Relaxed structures: MgCd3S2Se2

Films of MgCd3S2Se2 with (010) faces were cut to different thicknesses. Each has the bulk's composition, and bare surfaces. Indices refer to the conventional cell of the ordered crystal (Cm). On the hexagonal axes of the simpler crystal in which Mg and Cd aren't told apart, (010) is of the type {11-20}. The in-plane lattice was held at the bulk's, and all atoms relaxed.

The (010) surface of MgCd3S2Se2 (Cm), 4.2 Å film, relaxed in PBEsol (VASP):
16
Lattice="7.2357 0 0 -2.4411 13.6623 0 0 0 15.0961" pbc="T T F"
Se 6.227 4.377 6.188
Se 1.303 11.204 6.246
S 1.404 1.032 6.417
S 3.808 7.828 6.35
Mg 0.996 3.242 7.217
Cd 5.854 6.722 7.185
Cd 3.408 10.105 7.24
Cd 0.996 13.556 7.245
Cd 4.628 3.274 7.856
Cd 2.217 6.724 7.851
Mg -0.225 10.073 7.879
Cd 4.633 13.553 7.911
S 5.029 0.997 8.746
S 0.184 7.863 8.679
Se 2.523 4.373 8.85
Se 5.006 11.208 8.908

The (010) surface of MgCd3S2Se2 (Cm), 6.3 Å film, relaxed in PBEsol (VASP):
24
Lattice="7.2357 0 0 -2.4411 13.6623 0 0 0 17.1921" pbc="T T F"
Se 6.067 4.252 6.264
Se 1.106 11.064 6.323
S 1.233 0.947 6.412
S 3.646 7.688 6.403
Mg 1.077 3.279 6.825
Cd 5.846 6.72 6.92
Cd 3.4 10.084 6.887
Cd 0.948 13.549 6.931
Cd 0.163 0.241 8.596
S 4.945 0.945 8.596
Cd 5.07 3.502 8.596
Se 2.533 4.348 8.596
Cd 2.572 7.004 8.596
S 0.132 7.813 8.596
Mg 0.142 10.28 8.596
Se 4.986 11.236 8.596
Cd 5.846 6.72 10.273
Cd 3.4 10.084 10.305
Cd 0.948 13.549 10.261
Mg 1.077 3.279 10.367
S 1.233 0.947 10.78
S 3.646 7.688 10.789
Se 6.067 4.252 10.928
Se 1.106 11.064 10.869

The (010) surface of MgCd3S2Se2 (Cm), 8.4 Å film, relaxed in PBEsol (VASP):
32
Lattice="7.2357 0 0 -2.4411 13.6623 0 0 0 19.2882" pbc="T T F"
Se 6.076 4.275 6.186
Se 1.144 11.081 6.226
S 1.259 0.953 6.416
S 3.646 7.69 6.402
Mg 0.988 3.245 6.997
Cd 3.362 10.061 7.009
Cd 5.798 6.678 7.05
Cd 0.924 13.5 7.051
Cd 4.926 3.44 8.369
Mg 0.089 10.236 8.388
Cd 0.095 0.146 8.464
Cd 2.477 6.954 8.478
S 4.917 0.917 8.668
Se 2.461 4.317 8.741
S 0.079 7.802 8.668
Se 4.954 11.174 8.708
Se 1.241 11.148 10.548
S 1.299 0.971 10.62
Se 6.175 4.343 10.581
S 3.697 7.748 10.62
Cd 3.698 0.123 10.81
Cd -1.126 6.977 10.825
Mg 1.309 3.405 10.9
Cd 3.706 10.271 10.919
Cd 2.144 6.668 12.237
Cd 4.577 13.509 12.238
Cd 4.582 3.23 12.279
Mg -0.232 10.076 12.292
S 4.866 0.858 12.887
S 0.039 7.784 12.872
Se 2.365 4.25 13.062
Se 4.855 11.106 13.103

The (010) surface of MgCd3S2Se2 (Cm), 10.5 Å film, relaxed in PBEsol (VASP):
40
Lattice="7.2357 0 0 -2.4411 13.6623 0 0 0 21.3843" pbc="T T F"
Se 6.024 4.244 6.207
Se 1.076 11.045 6.276
S 1.21 0.915 6.427
S 3.617 7.653 6.422
Mg 0.978 3.23 6.89
Cd 3.328 10.037 6.932
Cd 5.79 6.665 7.019
Cd 0.891 13.487 7.024
Cd 0.095 0.167 8.541
Cd 4.947 3.441 8.456
Mg 0.081 10.235 8.494
S 4.901 0.906 8.628
Se 2.46 4.313 8.604
Cd 2.497 6.952 8.554
S 0.086 7.789 8.627
Se 4.941 11.187 8.581
Cd 3.668 0.103 10.692
S 1.261 0.954 10.692
Mg 1.306 3.4 10.692
Se 6.127 4.297 10.692
Cd -1.131 6.946 10.692
S 3.678 7.726 10.692
Cd 3.671 10.268 10.692
Se 1.169 11.108 10.692
Cd 0.095 0.167 12.843
S 4.901 0.906 12.757
Se 2.46 4.313 12.78
Cd 2.497 6.952 12.83
S 0.086 7.789 12.757
Se 4.941 11.187 12.803
Cd 4.947 3.441 12.929
Mg 0.081 10.235 12.89
Cd 5.79 6.665 14.365
Cd 0.891 13.487 14.36
Mg 0.978 3.23 14.494
Cd 3.328 10.037 14.453
S 1.21 0.915 14.957
S 3.617 7.653 14.962
Se 1.076 11.045 15.108
Se 6.024 4.244 15.177
